Orthorhombic Li4MnB2O6 from first principles

The starting structure is that of Li4CaB2O6 (Pnnm), with Ca replaced by Mn.

VASP relaxed the atoms and the lattice in PBE+U, with PBE PAW potentials (Li_sv, B, O, Mn_pv), a 520 eV cutoff, Gaussian smearing of 0.05 eV, U = 3.9 eV on Mn d and 3×3×7 k-points along the computed cell's own vectors. r2SCAN was run once at that geometry, with no U, from the same starting spins. The spins are collinear and spin–orbit coupling is left out, so no moment has an orbital part. An atom's moment is the part within a sphere round it, so the atoms' moments needn't add up to the cell's. In a test, such moments on V to Ni lay typically 0.2 to 0.4 μB from measured ordered moments. In a test, a search of spin orders like the one below ended with antiparallel spins for three in four known antiferromagnets, and with parallel ones for seven in eight ferromagnets.

Computing times, on virtual CPUs of a shared Intel Xeon server
Method | k-points | Work | Runs | Total CPU time
PBE+U (VASP) | 3×3×7 | 1 cell of 26 atoms, relaxed | 3 | 30 min
r2SCAN (VASP) | 3×3×7 | 1 cell of 26 atoms, fixed geometry | 1 | 27 min
A total includes any relaxation, mostly from another method's geometry, and further runs for band edges, spin states, other properties or references, whose cells and meshes can differ.

The PBE+U formation energy is against the pure elements, each relaxed by the same method but with no U on Mn. It includes the fitted corrections of Wang et al. (2021) that the Materials Project uses: −0.687 eV for each O and −1.668 eV for each Mn. In a test on known compounds, such values lay typically 0.05 eV per atom from measured enthalpies, and over 0.18 in one case of ten. It doesn't show whether the crystal is stable against other compounds.

Property | Method and value
Net spin moment of the 26-atom cell | PBE+U gives 10.00 μB, r2SCAN gives 9.99 μB
Formation energy | PBE+U gives −2.543 eV/atom
Volume | PBE+U gives 9.59 Å³ per atom

In PBE+U the state given has parallel spins, and a gap at the computed k-points. Its spins started with sizes of 5 μB on Mn. The crystal was first relaxed from a start with parallel spins, and one other pattern of signs was then tried at that geometry. The first state is the one given. The other had antiparallel spins that cancel, and lay within 1 meV per atom of Mn of it, above or below. So small a difference leaves the true order open. The relaxation kept the symmetry of the atoms and their starting spins. Any distortions of under 0.02 Å were then averaged out.

The crystal is orthorhombic (Pnnm). Its 26-atom cell in fractional coordinates:
a, b, c = 7.959, 9.327, 3.359 Å; α, β, γ = 90°, 90°, 90°
Li 0.4938 0.2023 0
Li 0.5062 0.7977 0
Li 0.0062 0.7023 0.5
Li 0.9938 0.2977 0.5
Li 0.6692 0.9451 0.5
Li 0.3308 0.0549 0.5
Li 0.8308 0.4451 0
Li 0.1692 0.5549 0
B 0.7329 0.2024 0.5
B 0.2671 0.7976 0.5
B 0.7671 0.7024 0
B 0.2329 0.2976 0
O 0.7511 0.3509 0.5
O 0.2489 0.6491 0.5
O 0.7489 0.8509 0
O 0.2511 0.1491 0
O 0.5778 0.1383 0.5
O 0.4222 0.8617 0.5
O 0.9222 0.6383 0
O 0.0778 0.3617 0
O 0.3785 0.3849 0
O 0.6215 0.6151 0
O 0.1215 0.8849 0.5
O 0.8785 0.1151 0.5
Mn 0.5 0.5 0.5
Mn 0 0 0

Spin moments in μB, in the same order of atoms:
PBE+U: 0.00 0.00 0.00 0.00 0.00 0.00 0.00 0.00 0.01 0.01 0.01 0.01 0.02 0.02 0.02 0.02 0.00 0.00 0.00 0.00 0.03 0.03 0.03 0.03 4.65 4.65
r2SCAN: 0.00 0.00 0.00 0.00 0.00 0.00 0.00 0.00 0.01 0.01 0.01 0.01 0.02 0.02 0.02 0.02 0.00 0.00 0.00 0.00 0.05 0.05 0.05 0.05 4.59 4.59